Relaxed structures: CdPt5P

In CdPt5P, every P atom was replaced by As or Sb. Each began in the structure of CdPt5P, and the atoms and the lattice relaxed within its symmetry.

CdPt5P (P4/mmm), relaxed in optB86b-vdW (VASP):
{"group": "P4/mmm", "cell": {"a": 3.952, "c": 7.106}, "sites": [["Cd", "1a", 0, 0, 0], ["P", "1d", 0.5, 0.5, 0.5], ["Pt", "1c", 0.5, 0.5, 0], ["Pt", "4i", 0, 0.5, 0.2981]]}

CdPt5P (P4/mmm), relaxed in HSE12 (our DFT code):
{"group": "P4/mmm", "cell": {"a": 3.914, "c": 7.1}, "sites": [["Cd", "1a", 0, 0, 0], ["P", "1d", 0.5, 0.5, 0.5], ["Pt", "1c", 0.5, 0.5, 0], ["Pt", "4i", 0, 0.5, 0.3006]]}

CdPt5P (P4/mmm), relaxed in LDA (SIESTA):
{"group": "P4/mmm", "cell": {"a": 3.898, "c": 6.998}, "sites": [["Cd", "1a", 0, 0, 0], ["P", "1d", 0.5, 0.5, 0.5], ["Pt", "1c", 0.5, 0.5, 0], ["Pt", "4i", 0, 0.5, 0.2972]]}

CdPt5As (P4/mmm), relaxed in r2SCAN (our DFT code):
{"group": "P4/mmm", "cell": {"a": 3.981, "c": 7.226}, "sites": [["As", "1d", 0.5, 0.5, 0.5], ["Cd", "1a", 0, 0, 0], ["Pt", "1c", 0.5, 0.5, 0], ["Pt", "4i", 0, 0.5, 0.2864]]}

CdPt5As (P4/mmm), relaxed in PBEsol (our DFT code):
{"group": "P4/mmm", "cell": {"a": 3.964, "c": 7.163}, "sites": [["As", "1d", 0.5, 0.5, 0.5], ["Cd", "1a", 0, 0, 0], ["Pt", "1c", 0.5, 0.5, 0], ["Pt", "4i", 0, 0.5, 0.286]]}

CdPt5As (P4/mmm), relaxed in optB86b-vdW (VASP):
{"group": "P4/mmm", "cell": {"a": 3.997, "c": 7.245}, "sites": [["As", "1d", 0.5, 0.5, 0.5], ["Cd", "1a", 0, 0, 0], ["Pt", "1c", 0.5, 0.5, 0], ["Pt", "4i", 0, 0.5, 0.2854]]}

CdPt5As (P4/mmm), relaxed in r2SCAN+D3(BJ)-ATM (our DFT code):
{"group": "P4/mmm", "cell": {"a": 3.971, "c": 7.21}, "sites": [["As", "1d", 0.5, 0.5, 0.5], ["Cd", "1a", 0, 0, 0], ["Pt", "1c", 0.5, 0.5, 0], ["Pt", "4i", 0, 0.5, 0.2864]]}

CdPt5As (P4/mmm), relaxed in TM (VASP):
{"group": "P4/mmm", "cell": {"a": 3.973, "c": 7.146}, "sites": [["As", "1d", 0.5, 0.5, 0.5], ["Cd", "1a", 0, 0, 0], ["Pt", "1c", 0.5, 0.5, 0], ["Pt", "4i", 0, 0.5, 0.2873]]}

CdPt5As (P4/mmm), relaxed in HSE12 (our DFT code):
{"group": "P4/mmm", "cell": {"a": 3.963, "c": 7.208}, "sites": [["As", "1d", 0.5, 0.5, 0.5], ["Cd", "1a", 0, 0, 0], ["Pt", "1c", 0.5, 0.5, 0], ["Pt", "4i", 0, 0.5, 0.2896]]}

CdPt5As (P4/mmm), relaxed in HSE06 (our DFT code):
{"group": "P4/mmm", "cell": {"a": 3.97, "c": 7.213}, "sites": [["As", "1d", 0.5, 0.5, 0.5], ["Cd", "1a", 0, 0, 0], ["Pt", "1c", 0.5, 0.5, 0], ["Pt", "4i", 0, 0.5, 0.2889]]}

CdPt5As (P4/mmm), relaxed in LDA (SIESTA):
{"group": "P4/mmm", "cell": {"a": 3.941, "c": 7.156}, "sites": [["As", "1d", 0.5, 0.5, 0.5], ["Cd", "1a", 0, 0, 0], ["Pt", "1c", 0.5, 0.5, 0], ["Pt", "4i", 0, 0.5, 0.2824]]}

CdPt5Sb (P4/mmm), relaxed in PBEsol (our DFT code):
{"group": "P4/mmm", "cell": {"a": 3.962, "c": 7.645}, "sites": [["Cd", "1a", 0, 0, 0], ["Pt", "1c", 0.5, 0.5, 0], ["Pt", "4i", 0, 0.5, 0.2651], ["Sb", "1d", 0.5, 0.5, 0.5]]}

CdPt5Sb (P4/mmm), relaxed in optB86b-vdW (VASP):
{"group": "P4/mmm", "cell": {"a": 3.996, "c": 7.713}, "sites": [["Cd", "1a", 0, 0, 0], ["Pt", "1c", 0.5, 0.5, 0], ["Pt", "4i", 0, 0.5, 0.2658], ["Sb", "1d", 0.5, 0.5, 0.5]]}

CdPt5Sb (P4/mmm), relaxed in r2SCAN+D3(BJ)-ATM (our DFT code):
{"group": "P4/mmm", "cell": {"a": 3.978, "c": 7.653}, "sites": [["Cd", "1a", 0, 0, 0], ["Pt", "1c", 0.5, 0.5, 0], ["Pt", "4i", 0, 0.5, 0.2667], ["Sb", "1d", 0.5, 0.5, 0.5]]}

CdPt5Sb (P4/mmm), relaxed in TM (VASP):
{"group": "P4/mmm", "cell": {"a": 3.975, "c": 7.598}, "sites": [["Cd", "1a", 0, 0, 0], ["Pt", "1c", 0.5, 0.5, 0], ["Pt", "4i", 0, 0.5, 0.2674], ["Sb", "1d", 0.5, 0.5, 0.5]]}

CdPt5Sb (P4/mmm), relaxed in HSE12 (our DFT code):
{"group": "P4/mmm", "cell": {"a": 3.995, "c": 7.561}, "sites": [["Cd", "1a", 0, 0, 0], ["Pt", "1c", 0.5, 0.5, 0], ["Pt", "4i", 0, 0.5, 0.2699], ["Sb", "1d", 0.5, 0.5, 0.5]]}

CdPt5Sb (P4/mmm), relaxed in HSE06 (our DFT code):
{"group": "P4/mmm", "cell": {"a": 3.996, "c": 7.589}, "sites": [["Cd", "1a", 0, 0, 0], ["Pt", "1c", 0.5, 0.5, 0], ["Pt", "4i", 0, 0.5, 0.2691], ["Sb", "1d", 0.5, 0.5, 0.5]]}

CdPt5Sb (P4/mmm), relaxed in LDA (SIESTA):
{"group": "P4/mmm", "cell": {"a": 3.923, "c": 7.692}, "sites": [["Cd", "1a", 0, 0, 0], ["Pt", "1c", 0.5, 0.5, 0], ["Pt", "4i", 0, 0.5, 0.2613], ["Sb", "1d", 0.5, 0.5, 0.5]]}

CdPt5As (P4/mmm), held on the lattice of CdPt5P, relaxed in r2SCAN (our DFT code):
{"group": "P4/mmm", "cell": {"a": 3.935, "c": 7.101}, "sites": [["As", "1d", 0.5, 0.5, 0.5], ["Cd", "1a", 0, 0, 0], ["Pt", "1c", 0.5, 0.5, 0], ["Pt", "4i", 0, 0.5, 0.2867]]}

CdPt5As (P4/mmm), held on the lattice of CdPt5P, relaxed in PBEsol (our DFT code):
{"group": "P4/mmm", "cell": {"a": 3.92, "c": 7.035}, "sites": [["As", "1d", 0.5, 0.5, 0.5], ["Cd", "1a", 0, 0, 0], ["Pt", "1c", 0.5, 0.5, 0], ["Pt", "4i", 0, 0.5, 0.2863]]}

CdPt5As (P4/mmm), held on the lattice of CdPt5P, relaxed in optB86b-vdW (VASP):
{"group": "P4/mmm", "cell": {"a": 3.952, "c": 7.106}, "sites": [["As", "1d", 0.5, 0.5, 0.5], ["Cd", "1a", 0, 0, 0], ["Pt", "1c", 0.5, 0.5, 0], ["Pt", "4i", 0, 0.5, 0.2859]]}

CdPt5As (P4/mmm), held on the lattice of CdPt5P, relaxed in r2SCAN+D3(BJ)-ATM (our DFT code):
{"group": "P4/mmm", "cell": {"a": 3.925, "c": 7.085}, "sites": [["As", "1d", 0.5, 0.5, 0.5], ["Cd", "1a", 0, 0, 0], ["Pt", "1c", 0.5, 0.5, 0], ["Pt", "4i", 0, 0.5, 0.2867]]}

CdPt5As (P4/mmm), held on the lattice of CdPt5P, relaxed in TM (VASP):
{"group": "P4/mmm", "cell": {"a": 3.925, "c": 7.032}, "sites": [["As", "1d", 0.5, 0.5, 0.5], ["Cd", "1a", 0, 0, 0], ["Pt", "1c", 0.5, 0.5, 0], ["Pt", "4i", 0, 0.5, 0.2874]]}

CdPt5As (P4/mmm), held on the lattice of CdPt5P, relaxed in HSE12 (our DFT code):
{"group": "P4/mmm", "cell": {"a": 3.914, "c": 7.1}, "sites": [["As", "1d", 0.5, 0.5, 0.5], ["Cd", "1a", 0, 0, 0], ["Pt", "1c", 0.5, 0.5, 0], ["Pt", "4i", 0, 0.5, 0.2892]]}

CdPt5As (P4/mmm), held on the lattice of CdPt5P, relaxed in HSE06 (our DFT code):
{"group": "P4/mmm", "cell": {"a": 3.921, "c": 7.102}, "sites": [["As", "1d", 0.5, 0.5, 0.5], ["Cd", "1a", 0, 0, 0], ["Pt", "1c", 0.5, 0.5, 0], ["Pt", "4i", 0, 0.5, 0.2887]]}

CdPt5As (P4/mmm), held on the lattice of CdPt5P, relaxed in LDA (SIESTA):
{"group": "P4/mmm", "cell": {"a": 3.898, "c": 6.998}, "sites": [["As", "1d", 0.5, 0.5, 0.5], ["Cd", "1a", 0, 0, 0], ["Pt", "1c", 0.5, 0.5, 0], ["Pt", "4i", 0, 0.5, 0.2833]]}
